Crystal record: La4Pt3O10 (I4/mmm)

This crystal was modelled from La4Ni3O10 (I4/mmm) by replacing Ni by Pt.

Method
VASP relaxed the cell in PBEsol, with PBE PAW potentials (O, La, Pt), a 520 eV cutoff, Gaussian smearing of 0.1 eV. A copy was also relaxed with the machine-learned potential MACE-MPA-0.

Computing times, on virtual CPUs of a shared server
Method | k-points | Work | Runs | Total CPU time
PBEsol (VASP) | 9×9×9 | 4 cells of 17 atoms, relaxed | 31 | 26 h
MACE-MPA-0 | n/a | 4 cells of 17 atoms, relaxed, some with phonons | 98 | 0.7 min
This crystal was computed as one of a series. A total includes any relaxation, mostly from another method's geometry, and further runs for band edges, spin states, other properties or references, whose cells and meshes can differ.

A machine-learned potential finds that this structure, once disturbed, distorts and gains at least 176 meV per atom. The density of states is a broadened average over interpolated bands, and can be 20% or more from the value at the Fermi level itself. The orbitals' densities at the program's own Fermi level add up to more than the PBEsol density of states. Two such values in three are over 10% too low, and some by half.

Structure
The crystal is tetragonal (I4/mmm). Its primitive cell in extended XYZ format, in Å:
17
Lattice="0 -2.8601 -2.8601 0 -2.8601 2.8601 -14.1549 0 -2.8601" pbc="T T T"
O -7.816 -2.86 0
O -6.339 -2.86 -2.86
O -3.946 -1.43 -1.43
O -10.208 -1.43 -1.43
O -10.208 -4.29 -1.43
O -3.946 -4.29 -1.43
O -11.999 -2.86 0
O 0 -1.43 1.43
O -2.156 -2.86 -2.86
O 0 -1.43 -1.43
Pt -9.972 -2.86 0
Pt -4.182 -2.86 -2.86
Pt 0 0 0
La -5.592 -2.86 0
La -8.563 -2.86 -2.86
La -1.908 -2.86 0
La -12.247 -2.86 -2.86

Properties
Property | PBEsol | MACE-MPA-0
Formation energy (eV/atom) | −1.988 | n/a
Volume per atom (Å³) | 13.62 | 14.01
Density of states within 0.4 eV of E_F (states/eV per atom) | 0.14 | n/a

It has no band gap in PBEsol.

Stability
At 0 K, MACE-MPA-0 finds it unstable, with imaginary vibration at the zone centre (down to 209i cm⁻¹).